Relaxed structures: LiInTe2

Biaxial strain was applied to LiInTe2 in the (001) plane. Positive strain is tensile. The atoms and the rest of the lattice relaxed, so that the only stress is the imposed one.

LiInTe2 (I-42d), +1.5% biaxial strain in the (001) plane, relaxed in PBE (GPAW):
{"group": "I-42d", "cell": {"a": 6.617, "c": 12.552}, "sites": [["In", "4a", 0, 0, 0], ["Li", "4b", 0, 0, 0.5], ["Te", "8d", 0.246, 0.25, 0.625]]}

LiInTe2 (I-42d), +3% biaxial strain in the (001) plane, relaxed in PBE (GPAW):
{"group": "I-42d", "cell": {"a": 6.715, "c": 12.327}, "sites": [["In", "4a", 0, 0, 0], ["Li", "4b", 0, 0, 0.5], ["Te", "8d", 0.2486, 0.25, 0.625]]}

LiInTe2 (I-42d), +4.5% biaxial strain in the (001) plane, relaxed in PBE (GPAW):
{"group": "I-42d", "cell": {"a": 6.812, "c": 12.088}, "sites": [["In", "4a", 0, 0, 0], ["Li", "4b", 0, 0, 0.5], ["Te", "8d", 0.2488, 0.25, 0.125]]}

LiInTe2 (I-42d), +4.5% biaxial strain in the (001) plane, other dimensions held, relaxed in PBE (GPAW) (doubtful):
{"group": "I-42d", "cell": {"a": 6.812, "c": 12.778}, "sites": [["In", "4a", 0, 0, 0], ["Li", "4b", 0, 0, 0.5], ["Te", "8d", 0.2445, 0.25, 0.125]]}
